Relaxed structures: CaSe

In CaSe, a fraction x of the Se atoms was replaced by O. Every composition used one cell of 8 atoms with 4 of these sites, and the atoms and the lattice relaxed.

Ca2SeO (P4/mmm), relaxed in RPBE+D3 (GPAW):
{"group": "P4/mmm", "cell": {"a": 3.924, "c": 5.553}, "sites": [["Ca", "1a", 0, 0, 0], ["Ca", "1d", 0.5, 0.5, 0.5], ["O", "1b", 0, 0, 0.5], ["Se", "1c", 0.5, 0.5, 0]]}

Ca2SeO (P4/mmm), relaxed in SCAN (VASP):
{"group": "P4/mmm", "cell": {"a": 3.875, "c": 5.482}, "sites": [["Ca", "1a", 0, 0, 0], ["Ca", "1d", 0.5, 0.5, 0.5], ["O", "1b", 0, 0, 0.5], ["Se", "1c", 0.5, 0.5, 0]]}

Ca2SeO (P4/mmm), relaxed in LDA (CP2K):
{"group": "P4/mmm", "cell": {"a": 3.813, "c": 5.401}, "sites": [["Ca", "1a", 0, 0, 0], ["Ca", "1d", 0.5, 0.5, 0.5], ["O", "1b", 0, 0, 0.5], ["Se", "1c", 0.5, 0.5, 0]]}

CaO (Fm-3m), relaxed in RPBE+D3 (GPAW):
{"group": "Fm-3m", "cell": {"a": 4.846}, "sites": [["Ca", "4a", 0, 0, 0], ["O", "4b", 0, 0, 0.5]]}

CaO (Fm-3m), relaxed in LDA (CP2K):
{"group": "Fm-3m", "cell": {"a": 4.732}, "sites": [["Ca", "4a", 0, 0, 0], ["O", "4b", 0, 0, 0.5]]}
